Tetragonal B2Al3N4P from first principles

This crystal was modelled from Ga2Al3N4P (I-4m2; itself made from AlN by substitution) by replacing Ga by B.

Structure relaxed by r2SCAN in the program VASP. Also run on that structure: the hybrid HSE06 (VASP). Relaxed separately: PBEsol (VASP) and the machine-learned potential PET-OMAD-S.

Computing times, on virtual CPUs of a shared Intel Xeon server
Method | k-points | One run
r2SCAN (VASP) | 10×10×10 | 4.8 min on 1 CPU
PBEsol (VASP) | 10×10×10 | 98 s on 1 CPU
TM (VASP) | 10×10×10 | 3.9 min on 1 CPU
HSE06 (VASP) | 10×10×10 | 31 min on 16 CPUs
PET-OMAD-S | n/a | under 1 s on 1 CPU
One run is the wall time to compute the 10-atom cell from scratch, at fixed geometry with those k-points, plus any analysis of its bands, orbitals and charges, which differs between methods. HSE06 (VASP) takes its exact exchange from every second k-point along each axis.

The formation energy's elemental references include orthorhombic P.

The crystal is tetragonal (I-4m2). Its primitive cell in extended XYZ format, in Å:
10
Lattice="0 -3.0189 0 -3.0189 0 0 1.5094 -1.5094 -10.7272" pbc="T T T"
N 0 -1.509 -7.398
N 0 -1.509 -3.329
N -1.509 -3.019 -1.116
N -1.509 -3.019 -9.611
Al 0 -3.019 -8.501
Al -1.509 -1.509 -2.226
Al 0 0 0
P -1.509 -3.019 -5.364
B -1.509 -1.509 -6.54
B 0 -3.019 -4.187

Al has 4 N at 1.87 to 1.88 Å; B has 2 N at 1.74 and 2 P at 1.91 Å.

Property | Method and value
Band gap (eV) | r2SCAN gives 1.48, HSE06 gives 2.15, PBEsol gives 0.90
Formation energy (eV/atom) | r2SCAN gives −1.100, PBEsol gives −1.001, PET-OMAD-S gives −0.981
Volume per atom (Å³) | r2SCAN gives 9.78, PBEsol gives 9.77, PET-OMAD-S gives 9.81
Bulk modulus (GPa) | PET-OMAD-S gives 199
Harmonic-mean electron mass (m_e) | r2SCAN gives 0.407, PBEsol gives 0.387

In r2SCAN the gap is nearly direct; the valence edge is mainly P p, N p and B p; the conduction edge is mainly B p and N s.

At 0 K, PET-OMAD-S finds no imaginary vibration in a supercell of 40 atoms.